Relaxed structures: ZrCuHg2

Biaxial strain was applied to ZrCuHg2 in the (001) plane. Positive strain is tensile. The atoms and the rest of the lattice relaxed, so that the only stress is the imposed one.

ZrCuHg2 (F-43m), unstable to distortion according to a learned potential, relaxed in r2SCAN (VASP):
{"group": "F-43m", "cell": {"a": 6.693}, "sites": [["Cu", "4b", 0, 0, 0.5], ["Hg", "4a", 0, 0, 0], ["Hg", "4d", 0.25, 0.25, 0.75], ["Zr", "4c", 0.25, 0.25, 0.25]]}

ZrCuHg2 (F-43m), unstable to distortion according to a learned potential, relaxed in PBEsol (Quantum ESPRESSO) (doubtful):
{"group": "F-43m", "cell": {"a": 6.627}, "sites": [["Cu", "4b", 0, 0, 0.5], ["Hg", "4a", 0, 0, 0], ["Hg", "4c", 0.25, 0.25, 0.25], ["Zr", "4d", 0.25, 0.25, 0.75]]}

ZrCuHg2 (F-43m), unstable to distortion according to a learned potential, relaxed in PBE (VASP):
{"group": "F-43m", "cell": {"a": 6.751}, "sites": [["Cu", "4b", 0, 0, 0.5], ["Hg", "4a", 0, 0, 0], ["Hg", "4d", 0.25, 0.25, 0.75], ["Zr", "4c", 0.25, 0.25, 0.25]]}

ZrCuHg2 (F-43m), +1% biaxial strain in the (001) plane, relaxed in r2SCAN (VASP):
{"group": "I-4m2", "cell": {"a": 4.78, "c": 6.575}, "sites": [["Cu", "2b", 0, 0, 0.5], ["Hg", "2a", 0, 0, 0], ["Hg", "2d", 0, 0.5, 0.75], ["Zr", "2c", 0, 0.5, 0.25]]}

ZrCuHg2 (F-43m), +1% biaxial strain in the (001) plane, relaxed in PBEsol (Quantum ESPRESSO) (doubtful):
{"group": "I-4m2", "cell": {"a": 4.733, "c": 6.511}, "sites": [["Cu", "2b", 0, 0, 0.5], ["Hg", "2a", 0, 0, 0], ["Hg", "2d", 0, 0.5, 0.75], ["Zr", "2c", 0, 0.5, 0.25]]}

ZrCuHg2 (F-43m), +1% biaxial strain in the (001) plane, relaxed in PBE (VASP):
{"group": "I-4m2", "cell": {"a": 4.821, "c": 6.636}, "sites": [["Cu", "2b", 0, 0, 0.5], ["Hg", "2a", 0, 0, 0], ["Hg", "2c", 0, 0.5, 0.25], ["Zr", "2d", 0, 0.5, 0.75]]}

ZrCuHg2 (F-43m), +2% biaxial strain in the (001) plane, relaxed in r2SCAN (VASP):
{"group": "I-4m2", "cell": {"a": 4.827, "c": 6.478}, "sites": [["Cu", "2b", 0, 0, 0.5], ["Hg", "2a", 0, 0, 0], ["Hg", "2c", 0, 0.5, 0.25], ["Zr", "2d", 0, 0.5, 0.75]]}

ZrCuHg2 (F-43m), +2% biaxial strain in the (001) plane, relaxed in PBEsol (Quantum ESPRESSO) (doubtful):
{"group": "I-4m2", "cell": {"a": 4.78, "c": 6.419}, "sites": [["Cu", "2b", 0, 0, 0.5], ["Hg", "2a", 0, 0, 0], ["Hg", "2d", 0, 0.5, 0.75], ["Zr", "2c", 0, 0.5, 0.25]]}

ZrCuHg2 (F-43m), +2% biaxial strain in the (001) plane, relaxed in PBE (VASP):
{"group": "I-4m2", "cell": {"a": 4.869, "c": 6.536}, "sites": [["Cu", "2b", 0, 0, 0.5], ["Hg", "2a", 0, 0, 0], ["Hg", "2d", 0, 0.5, 0.75], ["Zr", "2c", 0, 0.5, 0.25]]}

ZrCuHg2 (F-43m), +3% biaxial strain in the (001) plane, relaxed in r2SCAN (VASP):
{"group": "I-4m2", "cell": {"a": 4.874, "c": 6.394}, "sites": [["Cu", "2b", 0, 0, 0.5], ["Hg", "2a", 0, 0, 0], ["Hg", "2c", 0, 0.5, 0.25], ["Zr", "2d", 0, 0.5, 0.75]]}

ZrCuHg2 (F-43m), +3% biaxial strain in the (001) plane, relaxed in PBEsol (Quantum ESPRESSO) (doubtful):
{"group": "I-4m2", "cell": {"a": 4.827, "c": 6.334}, "sites": [["Cu", "2b", 0, 0, 0.5], ["Hg", "2a", 0, 0, 0], ["Hg", "2d", 0, 0.5, 0.75], ["Zr", "2c", 0, 0.5, 0.25]]}

ZrCuHg2 (F-43m), +3% biaxial strain in the (001) plane, relaxed in PBE (VASP):
{"group": "I-4m2", "cell": {"a": 4.916, "c": 6.449}, "sites": [["Cu", "2b", 0, 0, 0.5], ["Hg", "2a", 0, 0, 0], ["Hg", "2d", 0, 0.5, 0.75], ["Zr", "2c", 0, 0.5, 0.25]]}

ZrCuHg2 (F-43m), +3% biaxial strain in the (001) plane, other dimensions held, relaxed in r2SCAN (VASP):
{"group": "I-4m2", "cell": {"a": 4.874, "c": 6.693}, "sites": [["Cu", "2b", 0, 0, 0.5], ["Hg", "2a", 0, 0, 0], ["Hg", "2c", 0, 0.5, 0.25], ["Zr", "2d", 0, 0.5, 0.75]]}

ZrCuHg2 (F-43m), +3% biaxial strain in the (001) plane, other dimensions held, relaxed in PBEsol (Quantum ESPRESSO) (doubtful):
{"group": "I-4m2", "cell": {"a": 4.827, "c": 6.627}, "sites": [["Cu", "2b", 0, 0, 0.5], ["Hg", "2a", 0, 0, 0], ["Hg", "2d", 0, 0.5, 0.75], ["Zr", "2c", 0, 0.5, 0.25]]}

ZrCuHg2 (F-43m), +3% biaxial strain in the (001) plane, other dimensions held, relaxed in PBE (VASP):
{"group": "I-4m2", "cell": {"a": 4.916, "c": 6.75}, "sites": [["Cu", "2b", 0, 0, 0.5], ["Hg", "2a", 0, 0, 0], ["Hg", "2d", 0, 0.5, 0.75], ["Zr", "2c", 0, 0.5, 0.25]]}
